Relaxed structures: Zr2InTe4

In Zr2InTe4, every Zr atom was replaced by Ti, Sn or Hf. Each began in the structure of Zr2InTe4, and the atoms and the lattice relaxed within its symmetry.

Zr2InTe4 (P2/m), relaxed in PBEsol:
{"group": "P2/m", "cell": {"a": 6.747, "b": 3.889, "c": 8.473, "beta": 91.13}, "sites": [["In", "1a", 0, 0, 0], ["Te", "2m", 0.3294, 0, 0.2863], ["Te", "2n", 0.1727, 0.5, 0.7152], ["Zr", "1c", 0, 0, 0.5], ["Zr", "1h", 0.5, 0.5, 0.5]]}

Zr2InTe4 (P2/m), relaxed in HISS:
{"group": "P2/m", "cell": {"a": 6.917, "b": 3.997, "c": 8.61, "beta": 91.26}, "sites": [["In", "1a", 0, 0, 0], ["Te", "2m", 0.3293, 0, 0.2957], ["Te", "2n", 0.1724, 0.5, 0.7064], ["Zr", "1c", 0, 0, 0.5], ["Zr", "1h", 0.5, 0.5, 0.5]]}

Zr2InTe4 (P2/m), relaxed in HSE06:
{"group": "P2/m", "cell": {"a": 6.898, "b": 3.987, "c": 8.629, "beta": 91.2}, "sites": [["In", "1a", 0, 0, 0], ["Te", "2m", 0.3296, 0, 0.2946], ["Te", "2n", 0.1722, 0.5, 0.7075], ["Zr", "1c", 0, 0, 0.5], ["Zr", "1h", 0.5, 0.5, 0.5]]}

Ti2InTe4 (P2/m), relaxed in PBEsol:
{"group": "P2/m", "cell": {"a": 6.491, "b": 3.745, "c": 8.377, "beta": 91.23}, "sites": [["In", "1a", 0, 0, 0], ["Te", "2m", 0.3292, 0, 0.2969], ["Te", "2n", 0.1729, 0.5, 0.7043], ["Ti", "1c", 0, 0, 0.5], ["Ti", "1h", 0.5, 0.5, 0.5]]}

Ti2InTe4 (P2/m), relaxed in HISS:
{"group": "P2/m", "cell": {"a": 6.65, "b": 3.839, "c": 8.533, "beta": 91.57}, "sites": [["In", "1a", 0, 0, 0], ["Te", "2m", 0.3279, 0, 0.3072], ["Te", "2n", 0.1742, 0.5, 0.6945], ["Ti", "1c", 0, 0, 0.5], ["Ti", "1h", 0.5, 0.5, 0.5]]}

Ti2InTe4 (P2/m), relaxed in HSE06:
{"group": "P2/m", "cell": {"a": 6.58, "b": 3.799, "c": 8.621, "beta": 91.47}, "sites": [["In", "1a", 0, 0, 0], ["Te", "2m", 0.3282, 0, 0.3051], ["Te", "2n", 0.1737, 0.5, 0.6962], ["Ti", "1c", 0, 0, 0.5], ["Ti", "1h", 0.5, 0.5, 0.5]]}

Sn2InTe4 (P2/m), relaxed in PBEsol:
{"group": "P2/m", "cell": {"a": 7.271, "b": 4.196, "c": 7.291, "beta": 91.57}, "sites": [["In", "1a", 0, 0, 0], ["Sn", "1c", 0, 0, 0.5], ["Sn", "1h", 0.5, 0.5, 0.5], ["Te", "2m", 0.3298, 0, 0.2473], ["Te", "2n", 0.1762, 0.5, 0.7578]]}

Sn2InTe4 (P2/m), relaxed in HISS:
{"group": "P2/m", "cell": {"a": 7.314, "b": 4.201, "c": 7.343, "beta": 92.05}, "sites": [["In", "1a", 0, 0, 0], ["Sn", "1d", 0.5, 0, 0], ["Sn", "1h", 0.5, 0.5, 0.5], ["Te", "2m", 0.251, 0, 0.322], ["Te", "2n", 0.2441, 0.5, 0.8247]]}

Sn2InTe4 (P2/m), relaxed in HSE06:
{"group": "P2/m", "cell": {"a": 7.353, "b": 4.214, "c": 7.372, "beta": 92.06}, "sites": [["In", "1a", 0, 0, 0], ["Sn", "1d", 0.5, 0, 0], ["Sn", "1h", 0.5, 0.5, 0.5], ["Te", "2m", 0.2515, 0, 0.3227], ["Te", "2n", 0.2441, 0.5, 0.8238]]}

Hf2InTe4 (P2/m), relaxed in PBEsol:
{"group": "P2/m", "cell": {"a": 6.755, "b": 3.885, "c": 8.475, "beta": 91.19}, "sites": [["Hf", "1c", 0, 0, 0.5], ["Hf", "1h", 0.5, 0.5, 0.5], ["In", "1a", 0, 0, 0], ["Te", "2m", 0.3292, 0, 0.2902], ["Te", "2n", 0.1734, 0.5, 0.7111]]}

Hf2InTe4 (P2/m), relaxed in HISS:
{"group": "P2/m", "cell": {"a": 6.907, "b": 3.985, "c": 8.635, "beta": 91.42}, "sites": [["Hf", "1c", 0, 0, 0.5], ["Hf", "1h", 0.5, 0.5, 0.5], ["In", "1a", 0, 0, 0], ["Te", "2m", 0.3286, 0, 0.2988], ["Te", "2n", 0.1734, 0.5, 0.7028]]}

Hf2InTe4 (P2/m), relaxed in HSE06:
{"group": "P2/m", "cell": {"a": 6.897, "b": 3.981, "c": 8.648, "beta": 91.31}, "sites": [["Hf", "1c", 0, 0, 0.5], ["Hf", "1h", 0.5, 0.5, 0.5], ["In", "1a", 0, 0, 0], ["Te", "2m", 0.3292, 0, 0.2977], ["Te", "2n", 0.1729, 0.5, 0.704]]}

Ti2InTe4 (P2/m), held on the lattice of Zr2InTe4, relaxed in r2SCAN:
{"group": "P2/m", "cell": {"a": 6.965, "b": 4.017, "c": 8.532, "beta": 91.13}, "sites": [["In", "1a", 0, 0, 0], ["Te", "2m", 0.3288, 0, 0.311], ["Te", "2n", 0.1709, 0.5, 0.6923], ["Ti", "1c", 0, 0, 0.5], ["Ti", "1h", 0.5, 0.5, 0.5]]}

Ti2InTe4 (P2/m), held on the lattice of Zr2InTe4, relaxed in PBEsol:
{"group": "P2/m", "cell": {"a": 6.747, "b": 3.889, "c": 8.473, "beta": 91.13}, "sites": [["In", "1a", 0, 0, 0], ["Te", "2m", 0.3284, 0, 0.3055], ["Te", "2n", 0.1711, 0.5, 0.6972], ["Ti", "1c", 0, 0, 0.5], ["Ti", "1h", 0.5, 0.5, 0.5]]}

Ti2InTe4 (P2/m), held on the lattice of Zr2InTe4, relaxed in HISS:
{"group": "P2/m", "cell": {"a": 6.918, "b": 3.997, "c": 8.608, "beta": 91.26}, "sites": [["In", "1a", 0, 0, 0], ["Te", "2m", 0.3287, 0, 0.3156], ["Te", "2n", 0.1717, 0.5, 0.6873], ["Ti", "1c", 0, 0, 0.5], ["Ti", "1h", 0.5, 0.5, 0.5]]}

Ti2InTe4 (P2/m), held on the lattice of Zr2InTe4, relaxed in HSE06:
{"group": "P2/m", "cell": {"a": 6.898, "b": 3.987, "c": 8.628, "beta": 91.2}, "sites": [["In", "1a", 0, 0, 0], ["Te", "2m", 0.3288, 0, 0.314], ["Te", "2n", 0.1711, 0.5, 0.6892], ["Ti", "1c", 0, 0, 0.5], ["Ti", "1h", 0.5, 0.5, 0.5]]}
